YAlO3 (R3)

This crystal was modelled from GaAlO3 (R3; itself made from Al2O3 by substitution) by replacing Ga by Y.

Structure relaxed by PBE in the program VASP. Relaxed separately: the machine-learned potential SevenNet-l3i5.

Computing times, on virtual CPUs of a shared server
Method | k-points | One run
PBE (VASP) | 6×6×6 | 3.4 min on 1 CPU
SevenNet-l3i5 | n/a | under 1 s on 1 CPU
One run is the wall time to compute the 10-atom cell from scratch, at fixed geometry with those k-points, plus any analysis of its bands, orbitals and charges, which differs between methods.

Band gap (eV): PBE gives 4.22
Formation energy (eV/atom): PBE gives −3.167, SevenNet-l3i5 gives −3.122
Volume per atom (Å³): PBE gives 12.33, SevenNet-l3i5 gives 12.42
Bulk modulus (GPa): SevenNet-l3i5 gives 131
Harmonic-mean electron mass (m_e): PBE gives 0.533

In PBE the gap is nearly direct; the valence edge is mainly O p.

A sample of this composition has been made, with a cell that fits Pnma (quoted by Hernández-Rodríguez et al., 2017).

At 0 K, SevenNet-l3i5 finds no imaginary vibration in a supercell of 80 atoms.

The crystal is trigonal (R3). Its primitive cell in JSON:
{"lattice_angstrom": [[2.5992, 1.5006, 5.2681], [-2.5992, 1.5006, 5.2681], [0.0, -3.0013, 5.2681]], "species": ["O", "O", "O", "O", "O", "O", "Al", "Al", "Y", "Y"], "fractional": [[0.7375, 0.3979, 0.0719], [0.6746, 0.8585, 0.277], [0.8585, 0.277, 0.6746], [0.0719, 0.7375, 0.3979], [0.3979, 0.0719, 0.7375], [0.277, 0.6746, 0.8585], [0.0062, 0.0062, 0.0062], [0.6863, 0.6863, 0.6863], [0.4959, 0.4959, 0.4959], [0.2941, 0.2941, 0.2941]]}

Y has 6 O at 2.16 to 2.43 Å; Al has 6 O at 1.92 to 2.03 Å.